Relaxed structures from a DFT study of La on C's site in C (Fd-3m)

They can include metastable forms and reference structures, such as a clean host or a free molecule. Learned potentials proposed many of the starting structures, and made any amorphous part.

A periodic cell (C279La, charge -1), relaxed in r2SCAN:
280
Lattice="0 -7.1195 10.6792 -7.1195 -10.6792 0 10.6792 0 -7.1195" pbc="T T T"
La 4.003 -10.236 -6.673
C 9.279 -1.401 -6.723
C 4.882 -7.552 -5.794
C 6.674 -5.779 -5.785
C 8.45 -4.009 -5.785
C 8.442 -0.437 -5.794
C 2.818 -9.05 -5.491
C 5.779 -6.673 -4.897
C 7.562 -4.894 -4.892
C 5.78 -3.115 -4.892
C 9.347 -3.114 -4.896
C 7.564 -1.334 -4.897
C 2.158 -10.186 -4.83
C 3.953 -8.388 -4.831
C 3.122 -11.114 -3.994
C 4.882 -9.35 -3.996
C 6.666 -7.567 -4.01
C 4.89 -5.775 -4
C 6.674 -4.001 -4.004
C 4.892 -2.226 -4.002
C 8.457 -2.221 -4.009
C 6.669 -0.445 -4.001
C 1.277 -9.34 -3.948
C 3.107 -7.505 -3.949
C 2.226 -12.011 -3.115
C 0.413 -10.23 -3.082
C 4.002 -10.23 -3.107
C 5.776 -8.454 -3.118
C 2.207 -8.438 -3.083
C 0.442 -6.668 -3.11
C 7.559 -6.677 -3.119
C 3.996 -6.641 -3.084
C 2.223 -4.885 -3.106
C 5.783 -4.89 -3.115
C 4.002 -3.111 -3.11
C 7.567 -3.112 -3.118
C 5.785 -1.338 -3.113
C 3.114 -12.907 -2.221
C -2.22 -11.123 -2.226
C 1.328 -11.123 -2.217
C 4.895 -11.122 -2.221
C -0.461 -9.342 -2.206
C 3.106 -9.338 -2.215
C 1.326 -7.554 -2.208
C 4.885 -7.557 -2.224
C -0.443 -5.781 -2.223
C 3.114 -5.765 -2.206
C 6.67 -5.784 -2.229
C 1.335 -4.004 -2.224
C 4.894 -4.001 -2.221
C 8.453 -4.004 -2.228
C 3.112 -2.22 -2.218
C 6.677 -2.226 -2.225
C 2.222 -13.795 -1.336
C 0.445 -12.016 -1.331
C 4.004 -12.006 -1.341
C -1.339 -10.232 -1.325
C 2.219 -10.232 -1.331
C 5.782 -10.231 -1.336
C 3.998 -8.451 -1.333
C 7.555 -8.455 -1.344
C -3.085 -8.439 -1.346
C 0.438 -8.449 -1.324
C -1.327 -6.666 -1.334
C 2.222 -6.666 -1.324
C 5.774 -6.676 -1.343
C 0.447 -4.893 -1.333
C 4.003 -4.887 -1.326
C 7.564 -4.895 -1.34
C 2.224 -3.111 -1.327
C 5.789 -3.115 -1.334
C 4.005 -1.333 -1.33
C 3.115 -14.683 -0.451
C 4.893 -12.888 -0.462
C 6.655 -7.564 -0.464
C 8.448 -5.788 -0.454
C 1.333 -12.907 -0.443
C -3.993 -11.115 -0.433
C -0.445 -11.125 -0.441
C 3.11 -11.122 -0.446
C -2.219 -9.339 -0.442
C 1.33 -9.342 -0.44
C 4.887 -9.343 -0.448
C -0.445 -7.559 -0.438
C 3.111 -7.561 -0.441
C -3.95 -7.506 -0.448
C -2.21 -5.767 -0.444
C 1.335 -5.781 -0.438
C 4.893 -5.785 -0.444
C -0.444 -4.009 -0.446
C 3.121 -4.005 -0.437
C 6.678 -4.008 -0.445
C 1.328 -2.234 -0.432
C 4.903 -2.23 -0.441
C 0.448 -13.799 0.447
C 4.007 -13.763 0.412
C -1.329 -12.017 0.448
C 2.221 -12.012 0.444
C 5.783 -12.006 0.436
C -3.105 -10.233 0.449
C 0.443 -10.232 0.448
C 3.998 -10.233 0.442
C 2.222 -8.453 0.447
C 5.773 -8.457 0.436
C -4.832 -8.388 0.397
C -1.333 -8.45 0.449
C 4.003 -6.676 0.446
C 7.533 -6.682 0.411
C -3.085 -6.641 0.442
C -1.328 -4.889 0.445
C 5.792 -4.905 0.446
C 9.346 -4.9 0.444
C 0.448 -3.123 0.448
C 0.445 -6.671 0.45
C 2.228 -4.897 0.451
C 4.038 -3.146 0.453
C 2.292 -1.4 0.496
C 1.339 -14.691 1.337
C -3.945 -12.961 1.342
C -0.441 -12.908 1.335
C 3.112 -12.898 1.328
C -2.214 -11.128 1.341
C 1.332 -11.122 1.334
C 4.887 -11.123 1.329
C -3.996 -9.352 1.328
C 6.657 -9.352 1.325
C -0.444 -9.341 1.338
C 3.11 -9.344 1.334
C -2.22 -7.558 1.337
C 1.334 -7.563 1.338
C 4.89 -7.567 1.332
C 8.397 -7.571 1.275
C -0.444 -5.784 1.339
C 3.117 -5.788 1.338
C 6.673 -5.793 1.327
C 10.242 -5.796 1.323
C 1.341 -4.015 1.343
C 4.913 -4.023 1.335
C -0.436 -2.236 1.327
C -5.489 -11.42 1.631
C 4.051 -15.51 2.159
C -1.326 -13.803 2.225
C 2.225 -13.795 2.225
C -3.083 -12.029 2.241
C 0.445 -12.012 2.224
C 3.999 -12.011 2.22
C -1.331 -10.233 2.228
C 2.222 -10.233 2.223
C 5.772 -10.241 2.22
C -3.117 -8.455 2.223
C 0.445 -8.453 2.227
C 4.002 -8.457 2.223
C 7.532 -8.471 2.208
C -1.334 -6.674 2.228
C 2.226 -6.677 2.227
C 5.782 -6.681 2.221
C 9.279 -6.725 2.158
C 0.447 -4.899 2.23
C 4.013 -4.906 2.228
C 7.567 -4.902 2.225
C 2.241 -3.147 2.242
C -6.627 -12.079 2.291
C -4.831 -10.281 2.291
C 1.325 -16.476 3.121
C -0.446 -14.685 3.114
C 3.12 -14.675 3.123
C -2.21 -12.911 3.121
C 1.329 -12.898 3.114
C 4.89 -12.897 3.11
C -0.444 -11.122 3.116
C 3.11 -11.123 3.112
C 6.655 -11.139 3.113
C 8.396 -9.402 3.111
C -2.22 -9.343 3.119
C 1.334 -9.344 3.114
C 4.889 -9.348 3.112
C -0.444 -7.563 3.117
C 3.115 -7.567 3.115
C 6.663 -7.572 3.108
C -2.229 -5.786 3.116
C 1.337 -5.789 3.119
C 4.897 -5.791 3.114
C -0.445 -4.012 3.121
C 3.124 -4.022 3.123
C -5.78 -12.962 3.173
C -3.948 -11.126 3.171
C -1.334 -15.576 4.002
C -3.109 -13.799 4.008
C 0.414 -13.765 4.006
C 4 -13.784 4.003
C -4.88 -12.026 4.033
C -1.335 -12.009 4.01
C 2.221 -12.009 4.004
C 5.774 -12.018 4.002
C 7.531 -10.266 4.001
C -3.087 -10.235 4.035
C 0.445 -10.233 4.003
C 4.001 -10.236 4.003
C -1.334 -8.453 4.004
C 2.225 -8.456 4.004
C 5.779 -8.46 4.002
C 0.446 -6.677 4.006
C 4.007 -6.68 4.004
C 7.555 -6.677 4.001
C -1.337 -4.899 4.005
C 2.229 -4.906 4.012
C 0.449 -3.148 4.037
C 2.159 -15.511 4.052
C -0.45 -16.462 4.893
C -2.222 -14.685 4.892
C 1.278 -14.627 4.897
C -3.997 -12.909 4.905
C -0.458 -12.891 4.892
C 3.108 -12.892 4.898
C -2.213 -11.121 4.907
C 1.333 -11.122 4.893
C 4.89 -11.123 4.895
C 6.666 -9.35 4.894
C -4.007 -9.343 4.894
C -0.444 -9.345 4.893
C 3.115 -9.346 4.893
C -2.23 -7.565 4.89
C 1.337 -7.568 4.893
C 4.895 -7.569 4.893
C -0.446 -5.788 4.894
C 3.119 -5.792 4.894
C 1.336 -4.023 4.91
C -3.107 -15.575 5.777
C 0.416 -15.559 5.797
C -4.89 -13.795 5.784
C -1.341 -13.789 5.784
C 2.208 -13.762 5.798
C -3.111 -12.014 5.79
C 0.438 -12.013 5.78
C 4.001 -12.008 5.787
C -1.331 -10.24 5.784
C 2.225 -10.233 5.783
C 0.445 -8.457 5.78
C 4.005 -8.458 5.783
C -1.338 -6.677 5.778
C 2.229 -6.679 5.782
C 5.789 -6.675 5.777
C 0.447 -4.904 5.789
C -2.209 -16.464 6.659
C -3.996 -14.681 6.663
C -0.456 -14.675 6.68
C -2.225 -12.903 6.674
C 1.328 -12.889 6.681
C -4.007 -11.121 6.671
C -0.443 -11.136 6.662
C 3.113 -11.119 6.679
C -2.233 -9.35 6.659
C 1.334 -9.348 6.669
C -0.45 -7.57 6.663
C 3.12 -7.566 6.67
C 1.339 -5.788 6.668
C -3.083 -17.351 7.534
C -4.88 -15.563 7.535
C 0.443 -10.264 7.536
C -1.35 -8.47 7.533
C -1.335 -15.569 7.566
C -3.112 -13.79 7.561
C -1.335 -12.02 7.56
C -3.12 -10.237 7.558
C 2.224 -8.453 7.566
C 0.446 -6.679 7.555
C -3.948 -16.461 8.399
C -5.783 -14.628 8.396
C -4.003 -12.892 8.445
C -2.231 -11.134 8.446
C -0.448 -9.399 8.398
C 1.326 -7.557 8.446
C -2.214 -14.674 8.451
C -4.829 -17.306 9.281
C -4.884 -13.764 9.328
C -3.117 -12.013 9.339
C -1.348 -10.263 9.33
C 0.397 -8.519 9.282
C -5.491 -16.169 9.939
C -0.741 -7.859 9.94

A periodic cell (C279La, charge +1), relaxed in r2SCAN:
280
Lattice="0 -7.1195 10.6792 -7.1195 -10.6792 0 10.6792 0 -7.1195" pbc="T T T"
C 9.335 -1.377 -6.712
La 3.815 -10.043 -6.481
C 4.861 -7.55 -5.779
C 6.67 -5.782 -5.784
C 8.453 -4.006 -5.785
C 8.443 -0.414 -5.782
C 2.718 -8.946 -5.387
C 5.776 -6.674 -4.891
C 7.563 -4.895 -4.893
C 5.788 -3.113 -4.895
C 9.349 -3.115 -4.898
C 7.569 -1.329 -4.893
C 2.101 -10.155 -4.769
C 3.925 -8.329 -4.769
C 3.11 -11.092 -3.989
C 4.86 -9.337 -3.99
C 6.665 -7.567 -4.008
C 4.889 -5.772 -3.994
C 6.678 -4.002 -4.004
C 4.9 -2.227 -4.007
C 8.461 -2.219 -4.009
C 6.669 -0.439 -3.998
C 1.236 -9.309 -3.905
C 3.079 -7.464 -3.905
C 2.222 -12.007 -3.114
C 0.397 -10.224 -3.064
C 3.992 -10.222 -3.096
C 5.773 -8.448 -3.114
C 0.428 -6.657 -3.098
C 7.561 -6.676 -3.117
C 3.995 -6.625 -3.064
C 2.222 -4.881 -3.103
C 5.789 -4.891 -3.113
C 4.012 -3.117 -3.117
C 7.572 -3.113 -3.117
C 5.792 -1.34 -3.117
C 2.187 -8.417 -3.05
C 3.115 -12.901 -2.223
C -2.211 -11.129 -2.232
C 1.326 -11.117 -2.211
C 4.889 -11.119 -2.218
C -0.473 -9.336 -2.194
C 3.099 -9.329 -2.2
C 4.886 -7.552 -2.213
C 1.312 -7.541 -2.186
C -0.454 -5.776 -2.217
C 3.112 -5.757 -2.194
C 6.676 -5.785 -2.225
C 1.337 -4.009 -2.228
C 4.901 -4.004 -2.222
C 8.458 -4.005 -2.227
C 3.127 -2.233 -2.233
C 6.683 -2.228 -2.226
C 2.225 -13.794 -1.335
C 0.446 -12.017 -1.33
C 4.001 -12.008 -1.334
C -1.342 -10.234 -1.323
C 2.216 -10.229 -1.321
C 5.778 -10.228 -1.333
C -3.1 -8.452 -1.345
C 7.557 -8.453 -1.341
C 0.428 -8.444 -1.311
C 3.998 -8.445 -1.323
C -1.339 -6.667 -1.329
C 2.218 -6.659 -1.312
C 5.784 -6.673 -1.332
C 0.444 -4.894 -1.331
C 4.011 -4.888 -1.321
C 7.57 -4.897 -1.336
C 2.24 -3.132 -1.343
C 5.798 -3.12 -1.336
C 4.029 -1.349 -1.346
C 4.892 -12.896 -0.45
C -3.964 -11.145 -0.463
C 6.668 -7.565 -0.45
C -3.982 -7.538 -0.451
C 1.357 -2.263 -0.462
C 3.118 -14.685 -0.448
C 1.337 -12.906 -0.442
C -0.444 -11.125 -0.44
C 3.11 -11.122 -0.439
C -2.224 -9.344 -0.441
C 1.327 -9.338 -0.433
C 4.888 -9.34 -0.441
C -0.454 -7.557 -0.431
C 3.11 -7.557 -0.433
C -2.224 -5.776 -0.442
C 1.332 -5.779 -0.432
C 4.9 -5.785 -0.439
C 8.457 -5.789 -0.449
C -0.444 -4.011 -0.448
C 3.129 -4.013 -0.44
C 6.684 -4.011 -0.444
C 4.915 -2.237 -0.447
C 0.452 -13.799 0.448
C 4.005 -13.783 0.433
C -1.326 -12.019 0.446
C 2.222 -12.014 0.449
C 5.779 -12.008 0.443
C -3.103 -10.244 0.44
C 3.999 -10.231 0.448
C 5.78 -8.453 0.445
C -4.856 -8.444 0.41
C -3.107 -6.662 0.446
C 7.558 -6.68 0.433
C -1.334 -4.893 0.447
C 5.798 -4.904 0.449
C 9.35 -4.9 0.443
C 0.457 -3.129 0.437
C 4.042 -3.146 0.446
C 2.31 -1.419 0.426
C 0.442 -10.232 0.451
C -1.339 -8.452 0.452
C 2.221 -8.45 0.453
C 0.441 -6.67 0.455
C 4.006 -6.673 0.451
C 2.23 -4.897 0.451
C 1.342 -14.69 1.34
C -3.942 -12.962 1.326
C -0.44 -12.908 1.336
C 3.114 -12.903 1.338
C -2.215 -11.13 1.336
C 1.332 -11.122 1.337
C 4.888 -11.122 1.335
C -3.995 -9.359 1.323
C -0.447 -9.341 1.34
C 3.111 -9.342 1.338
C 6.666 -9.346 1.331
C -2.227 -7.562 1.337
C 1.332 -7.561 1.341
C 4.894 -7.564 1.337
C 8.431 -7.576 1.305
C -0.447 -5.783 1.34
C 3.118 -5.786 1.34
C 6.681 -5.791 1.336
C 10.251 -5.802 1.318
C 1.342 -4.014 1.338
C 4.915 -4.022 1.336
C -0.429 -2.239 1.32
C -5.538 -11.371 1.443
C 4.041 -15.565 2.181
C -1.33 -13.799 2.225
C 2.222 -13.795 2.231
C -6.638 -12.056 2.236
C -3.095 -12.028 2.227
C 0.443 -12.01 2.225
C 4 -12.011 2.226
C -4.857 -10.269 2.236
C -1.335 -10.233 2.226
C 2.222 -10.232 2.226
C 5.779 -10.235 2.224
C -3.119 -8.456 2.223
C 0.443 -8.452 2.228
C 4.004 -8.454 2.226
C 7.553 -8.46 2.219
C -1.337 -6.674 2.228
C 2.226 -6.675 2.228
C 5.786 -6.676 2.226
C 9.336 -6.713 2.181
C 0.447 -4.897 2.228
C 4.012 -4.901 2.227
C 7.569 -4.896 2.23
C 2.241 -3.136 2.227
C 1.325 -16.461 3.143
C -0.451 -14.678 3.119
C 3.11 -14.671 3.145
C -5.776 -12.931 3.142
C -2.22 -12.906 3.118
C 1.324 -12.893 3.12
C 4.889 -12.897 3.117
C -3.981 -11.13 3.141
C -0.449 -11.12 3.116
C 3.111 -11.121 3.114
C 6.665 -11.128 3.115
C 8.428 -9.372 3.105
C -2.227 -9.344 3.115
C 1.333 -9.342 3.114
C 4.894 -9.344 3.114
C -0.447 -7.563 3.116
C 3.116 -7.565 3.115
C 6.67 -7.565 3.115
C -2.227 -5.785 3.115
C 1.336 -5.786 3.117
C 4.896 -5.786 3.116
C -0.443 -4.007 3.116
C 3.121 -4.014 3.119
C -1.341 -15.568 4.006
C -3.116 -13.793 4.006
C 3.993 -13.777 4.014
C 0.394 -13.746 4.013
C -4.893 -12.015 4.017
C -1.348 -12.001 4.007
C 2.218 -12.004 4.006
C 5.779 -12.013 4.006
C -3.111 -10.231 4.016
C 0.442 -10.231 4.002
C 4.005 -10.234 4.002
C 7.553 -10.245 4.003
C -1.337 -8.453 4.003
C 2.227 -8.456 4.001
C 5.785 -8.454 4.004
C 0.446 -6.676 4.004
C 4.008 -6.677 4.003
C 7.552 -6.665 4.011
C -1.334 -4.896 4.004
C 2.228 -4.899 4.006
C 0.447 -3.126 4.016
C 2.101 -15.45 4.083
C -0.46 -16.451 4.902
C -2.231 -14.679 4.895
C 1.237 -14.584 4.928
C -4.006 -12.903 4.899
C -0.475 -12.877 4.897
C 3.101 -12.883 4.907
C -2.23 -11.117 4.898
C 1.329 -11.119 4.893
C 4.894 -11.12 4.895
C -4.014 -9.341 4.893
C -0.448 -9.344 4.89
C 3.117 -9.346 4.889
C 6.675 -9.342 4.893
C -2.229 -7.565 4.891
C 1.338 -7.567 4.889
C 4.897 -7.565 4.892
C -0.444 -5.786 4.891
C 3.118 -5.787 4.891
C 1.336 -4.011 4.899
C -3.113 -15.572 5.779
C 0.384 -15.537 5.819
C -4.895 -13.793 5.784
C -1.357 -13.778 5.79
C 2.189 -13.732 5.82
C -3.122 -12.008 5.788
C 0.428 -12.002 5.783
C 4.003 -12.004 5.79
C -1.34 -10.234 5.78
C 2.227 -10.236 5.777
C 0.447 -8.459 5.774
C 4.011 -8.459 5.776
C -1.334 -6.677 5.779
C 2.231 -6.679 5.776
C 5.786 -6.671 5.781
C 0.448 -4.899 5.783
C -2.214 -16.462 6.662
C -4.002 -14.68 6.667
C -0.479 -14.66 6.694
C -2.238 -12.896 6.677
C 1.313 -12.871 6.693
C -4.012 -11.119 6.674
C -0.453 -11.129 6.661
C 3.115 -11.119 6.677
C 1.339 -9.354 6.657
C -2.232 -9.347 6.663
C -0.444 -7.572 6.66
C 3.128 -7.571 6.657
C 1.342 -5.789 6.663
C -3.083 -17.359 7.532
C -4.88 -15.575 7.542
C 0.447 -10.262 7.533
C -1.336 -8.47 7.54
C 2.24 -8.468 7.541
C 0.457 -6.688 7.545
C -1.349 -15.565 7.575
C -3.122 -13.788 7.566
C -1.343 -12.013 7.562
C -3.12 -10.233 7.561
C -3.947 -16.476 8.396
C -5.777 -14.658 8.425
C -2.233 -11.129 8.449
C -0.435 -9.402 8.394
C 1.356 -7.586 8.413
C -2.228 -14.675 8.457
C -4.01 -12.896 8.452
C -4.81 -17.376 9.26
C -4.895 -13.781 9.34
C -3.12 -12.013 9.344
C -1.336 -10.254 9.329
C 0.467 -8.539 9.259
C -5.539 -16.357 9.987
C -0.551 -7.813 9.985

A periodic cell (C279La, atomic moments summing to 0.7 μB), relaxed in r2SCAN:
280
Lattice="0 -7.1195 10.6792 -7.1195 -10.6792 0 10.6792 0 -7.1195" pbc="T T T"
C 9.308 -1.388 -6.717
La 3.886 -10.113 -6.551
C 4.869 -7.55 -5.785
C 6.671 -5.78 -5.783
C 8.451 -4.006 -5.784
C 8.443 -0.423 -5.787
C 2.749 -8.978 -5.419
C 5.776 -6.673 -4.892
C 7.562 -4.893 -4.891
C 5.784 -3.113 -4.892
C 9.347 -3.113 -4.896
C 7.566 -1.329 -4.894
C 2.124 -10.165 -4.794
C 3.935 -8.352 -4.794
C 3.115 -11.1 -3.991
C 4.869 -9.343 -3.992
C 6.665 -7.566 -4.007
C 4.889 -5.772 -3.995
C 6.676 -4 -4.003
C 4.895 -2.225 -4.003
C 8.459 -2.218 -4.008
C 6.669 -0.441 -3.998
C 1.252 -9.32 -3.921
C 3.09 -7.479 -3.922
C 2.223 -12.007 -3.114
C 0.403 -10.226 -3.07
C 3.996 -10.224 -3.099
C 5.773 -8.45 -3.115
C 2.194 -8.424 -3.062
C 0.433 -6.661 -3.102
C 7.559 -6.675 -3.117
C 3.994 -6.63 -3.071
C 2.222 -4.882 -3.103
C 5.786 -4.889 -3.112
C 4.007 -3.113 -3.112
C 7.569 -3.111 -3.116
C 5.788 -1.338 -3.114
C 3.114 -12.903 -2.221
C -2.215 -11.126 -2.228
C 1.326 -11.119 -2.212
C 4.891 -11.119 -2.218
C -0.468 -9.338 -2.198
C 3.101 -9.331 -2.205
C 4.885 -7.553 -2.217
C 1.317 -7.545 -2.194
C -0.45 -5.777 -2.218
C 3.112 -5.759 -2.198
C 6.672 -5.784 -2.226
C 1.336 -4.006 -2.225
C 4.897 -4.001 -2.22
C 8.455 -4.003 -2.226
C 3.119 -2.226 -2.224
C 6.68 -2.226 -2.225
C 2.223 -13.794 -1.334
C 0.445 -12.016 -1.329
C 4.001 -12.006 -1.336
C -1.342 -10.232 -1.322
C 2.216 -10.229 -1.324
C 5.779 -10.229 -1.333
C 7.556 -8.453 -1.341
C -3.094 -8.446 -1.344
C 0.431 -8.445 -1.315
C 3.997 -8.446 -1.326
C -1.335 -6.666 -1.329
C 2.219 -6.661 -1.315
C 5.779 -6.673 -1.336
C 0.445 -4.893 -1.331
C 4.006 -4.887 -1.322
C 7.566 -4.895 -1.337
C 2.232 -3.122 -1.334
C 5.793 -3.117 -1.334
C 4.017 -1.34 -1.337
C 4.891 -12.891 -0.455
C 6.661 -7.563 -0.455
C 3.116 -14.683 -0.448
C 1.334 -12.906 -0.441
C -3.98 -11.13 -0.448
C -0.445 -11.124 -0.439
C 3.109 -11.121 -0.441
C -2.222 -9.341 -0.44
C 1.327 -9.339 -0.435
C 4.887 -9.34 -0.443
C -0.451 -7.557 -0.433
C 3.11 -7.558 -0.435
C -3.968 -7.522 -0.448
C -2.218 -5.771 -0.442
C 1.333 -5.779 -0.433
C 4.896 -5.784 -0.44
C 8.453 -5.787 -0.45
C -0.444 -4.009 -0.445
C 3.125 -4.008 -0.437
C 6.68 -4.009 -0.443
C 1.344 -2.247 -0.448
C 4.909 -2.233 -0.444
C 0.449 -13.798 0.449
C 4.006 -13.772 0.424
C -1.328 -12.017 0.448
C 2.221 -12.013 0.448
C 5.78 -12.006 0.441
C -3.105 -10.238 0.445
C 3.998 -10.231 0.446
C 5.776 -8.454 0.442
C -4.846 -8.417 0.405
C -3.098 -6.652 0.445
C 7.546 -6.68 0.425
C -1.331 -4.89 0.447
C 5.795 -4.903 0.45
C 9.348 -4.899 0.445
C 0.453 -3.125 0.443
C 0.441 -10.231 0.451
C 2.22 -8.45 0.452
C -1.337 -8.45 0.452
C 0.442 -6.669 0.454
C 4.004 -6.673 0.45
C 2.228 -4.895 0.452
C 4.04 -3.146 0.45
C 2.299 -1.408 0.458
C 1.34 -14.69 1.341
C -3.943 -12.961 1.332
C -0.441 -12.907 1.337
C 3.112 -12.9 1.335
C -2.216 -11.128 1.339
C 1.331 -11.121 1.337
C 4.887 -11.121 1.334
C -3.997 -9.355 1.327
C -0.447 -9.34 1.34
C 3.11 -9.342 1.338
C 6.662 -9.348 1.33
C -2.225 -7.559 1.338
C 1.333 -7.561 1.341
C 4.892 -7.564 1.336
C 8.415 -7.572 1.291
C -0.446 -5.782 1.341
C 3.117 -5.786 1.34
C 6.677 -5.791 1.334
C 10.247 -5.798 1.322
C 1.341 -4.013 1.341
C 4.913 -4.022 1.337
C -0.432 -2.236 1.324
C -5.51 -11.399 1.54
C 4.046 -15.538 2.172
C -1.329 -13.8 2.226
C 2.223 -13.794 2.23
C -3.09 -12.027 2.233
C 0.443 -12.01 2.226
C 3.999 -12.01 2.225
C -1.334 -10.232 2.228
C 2.221 -10.231 2.226
C 5.775 -10.237 2.223
C -3.119 -8.454 2.224
C 0.443 -8.451 2.229
C 4.002 -8.454 2.226
C 7.543 -8.464 2.216
C -1.336 -6.673 2.23
C 2.225 -6.674 2.229
C 5.783 -6.677 2.225
C 9.309 -6.719 2.171
C 0.446 -4.897 2.23
C 4.012 -4.902 2.229
C 7.568 -4.898 2.23
C 2.241 -3.14 2.235
C -6.632 -12.066 2.263
C -4.846 -10.275 2.263
C 1.325 -16.468 3.135
C -0.449 -14.68 3.118
C 3.114 -14.672 3.137
C -2.216 -12.907 3.12
C 1.326 -12.894 3.119
C 4.889 -12.896 3.115
C -0.447 -11.12 3.117
C 3.11 -11.12 3.115
C 6.66 -11.132 3.115
C 8.412 -9.386 3.109
C -2.225 -9.343 3.118
C 1.333 -9.342 3.115
C 4.891 -9.345 3.114
C -0.446 -7.562 3.118
C 3.115 -7.565 3.116
C 6.666 -7.567 3.113
C -2.229 -5.785 3.117
C 1.336 -5.786 3.119
C 4.896 -5.787 3.116
C -0.444 -4.008 3.119
C 3.122 -4.016 3.121
C -5.779 -12.945 3.158
C -3.966 -11.126 3.156
C -1.339 -15.571 4.006
C -3.114 -13.794 4.008
C 0.402 -13.753 4.011
C 3.995 -13.779 4.01
C -4.888 -12.019 4.025
C -1.343 -12.004 4.01
C 2.218 -12.005 4.006
C 5.776 -12.015 4.006
C 7.542 -10.254 4.003
C -3.1 -10.232 4.026
C 0.443 -10.231 4.004
C 4.002 -10.234 4.003
C -1.337 -8.452 4.005
C 2.225 -8.455 4.004
C 5.782 -8.456 4.004
C 0.446 -6.675 4.006
C 4.007 -6.677 4.005
C 7.553 -6.669 4.008
C -1.336 -4.896 4.005
C 2.228 -4.901 4.01
C 0.447 -3.135 4.027
C 2.125 -15.475 4.072
C -0.456 -16.455 4.9
C -2.228 -14.68 4.895
C 1.253 -14.601 4.916
C -4.003 -12.904 4.903
C -0.469 -12.882 4.896
C 3.103 -12.885 4.905
C -2.223 -11.118 4.903
C 1.329 -11.119 4.894
C 4.891 -11.12 4.897
C -4.012 -9.341 4.895
C -0.447 -9.344 4.892
C 3.116 -9.345 4.892
C 6.67 -9.344 4.895
C -2.23 -7.564 4.891
C 1.337 -7.566 4.892
C 4.896 -7.566 4.893
C -0.446 -5.786 4.894
C 3.118 -5.788 4.894
C 1.335 -4.016 4.905
C -3.111 -15.572 5.779
C 0.396 -15.545 5.811
C -4.894 -13.793 5.785
C -1.351 -13.781 5.789
C 2.196 -13.743 5.813
C -3.118 -12.009 5.79
C 0.431 -12.005 5.783
C 4.001 -12.004 5.79
C -1.337 -10.235 5.783
C 2.226 -10.233 5.781
C 0.446 -8.457 5.778
C 4.008 -8.458 5.78
C -1.337 -6.676 5.78
C 2.229 -6.678 5.78
C 5.787 -6.671 5.781
C 0.447 -4.901 5.787
C -2.213 -16.462 6.662
C -4 -14.68 6.667
C -0.47 -14.666 6.689
C -2.233 -12.898 6.677
C 1.319 -12.877 6.69
C -4.011 -11.119 6.674
C -0.449 -11.131 6.662
C 3.114 -11.117 6.679
C 1.337 -9.351 6.663
C -2.233 -9.348 6.663
C -0.447 -7.57 6.663
C 3.124 -7.568 6.664
C 1.34 -5.788 6.667
C -3.083 -17.355 7.534
C -4.881 -15.569 7.54
C 0.445 -10.263 7.535
C -1.342 -8.47 7.538
C -1.344 -15.565 7.573
C -3.118 -13.789 7.565
C -1.34 -12.015 7.563
C -3.121 -10.234 7.561
C 2.232 -8.46 7.554
C 0.451 -6.683 7.552
C -3.947 -16.471 8.398
C -5.781 -14.643 8.413
C -2.232 -11.13 8.449
C -0.438 -9.401 8.396
C 1.342 -7.572 8.431
C -2.223 -14.674 8.456
C -4.007 -12.894 8.451
C -4.822 -17.345 9.273
C -4.891 -13.773 9.336
C -3.119 -12.012 9.343
C -1.341 -10.257 9.33
C 0.436 -8.528 9.272
C -5.512 -16.26 9.96
C -0.648 -7.841 9.959
